Orthorhombic Ti2NbPt3 from first principles

The starting structure is a calculated one from the Alexandria database (agm005849189).

The geometry is from r2SCAN (our DFT code, 500 eV cutoff) under symmetry constraints. Single-point runs followed with GAM (VASP). Values from PBEsol (our DFT code) and the machine-learned potential PET-OMat-S follow a separate relaxation.

Computing times, on virtual CPUs of a shared Intel Xeon server
Method | k-points | One run
r2SCAN (our DFT code) | 9×9×9 | 2.1 min on 6 CPUs
r2SCAN (VASP) | 9×9×9 | not given
PBEsol (our DFT code) | 9×9×9 | 85 s on 8 CPUs
GAM (VASP) | 9×9×9 | not given
r2SCAN (our DFT code, second run) | 9×9×9 | 2.1 min on 4 CPUs
PET-OMat-S | n/a | under 1 s on 1 CPU
PBEsol+DMFT (w2dynamics) | 10×10×10 | not given
One run is the wall time to compute the 12-atom cell from scratch, at fixed geometry with those k-points, plus any analysis of its bands, orbitals and charges, which differs between methods. DMFT's k-points and times are for primitive cells, which can have fewer atoms, and one run covers its bands and all the iterations of its loop.

r2SCAN tends to overstate a metal's moments. GAM is a nonseparable gradient functional of the Minnesota family, made for molecules, including those with transition metals. The density of states is a broadened average over interpolated bands, and can be 20% or more from the value at the Fermi level itself. The spins were started parallel, and another order may lie lower.

The crystal is orthorhombic (Imma). Its primitive cell in POSCAR format:
Ti2NbPt3
1.0
3.9734 0 0
-1.9867 3.963 5.95
1.9867 -3.963 5.95
Ti Nb Pt
4 2 6
Direct
0.75 0.9152 0.4152
0.25 0.0848 0.5848
0.75 0.2554 0.7554
0.25 0.7446 0.2446
0.75 0.5792 0.0792
0.25 0.4208 0.9208
0.5 0.5 0.5
0 0 0
0.5081 0.8424 0.8261
0.4919 0.1576 0.1739
0.9919 0.3261 0.3424
0.0081 0.6739 0.6576

At 0 K, PBEsol finds no imaginary vibration at the zone centre.

Property | r2SCAN | PBEsol | PET-OMat-S | GAM
Formation energy (eV/atom) | −0.893 | −0.846 | −0.815 | n/a
Spin moment per atom (μB) | 0.17 | 0.04 | n/a | 0.00
Volume per atom (Å³) | 15.62 | 15.27 | 15.85 | n/a
Bulk modulus (GPa) | n/a | 229 | 197 | n/a
Density of states within 0.4 eV of E_F (states/eV per atom) | 0.68 | 0.83 | n/a | 0.91
Shear modulus (GPa) | n/a | 101 | 87 | n/a
Debye temperature from elasticity (K) | n/a | 361 | 337 | n/a

It has no band gap in r2SCAN. Dynamical mean-field theory (PBEsol+DMFT in w2dynamics; U = 3 eV and J = 0.48 eV on Nb d; U = 3.7 eV and J = 0.57 eV on Ti d) describes the paramagnet at 600 K. Such results depend on U and J. The paramagnet is a Fermi liquid. It has a mass enhancement of 1.2 and no large unscreened d moment.